Relaxed structures: InS

Shear strain was applied to InS between [100] and [001]. The strain is the decrease of the right angle between them, in hundredths of a radian. Only the atoms relaxed in the strained cells.

InS (Pnnm), +1.5% shear strain between [100] and [001], relaxed in r2SCAN (VASP):
{"group": "P2_1/c", "cell": {"a": 3.962, "b": 10.651, "c": 6.112, "beta": 129.54}, "sites": [["In", "4e", 0.122, 0.1194, 0.1243], ["S", "4e", 0.0499, 0.6553, 0.042]]}

InS (Pnnm), +3% shear strain between [100] and [001], relaxed in r2SCAN (VASP):
{"group": "P2_1/c", "cell": {"a": 3.962, "b": 10.651, "c": 6.066, "beta": 129.04}, "sites": [["In", "4e", 0.1187, 0.1194, 0.1244], ["S", "4e", 0.0586, 0.6553, 0.0418]]}

InS (Pnnm), +4.5% shear strain between [100] and [001], relaxed in r2SCAN (VASP):
{"group": "P2_1/c", "cell": {"a": 3.963, "b": 10.651, "c": 6.02, "beta": 128.53}, "sites": [["In", "4e", 0.1145, 0.1194, 0.1237], ["S", "4e", 0.0681, 0.6553, 0.0425]]}
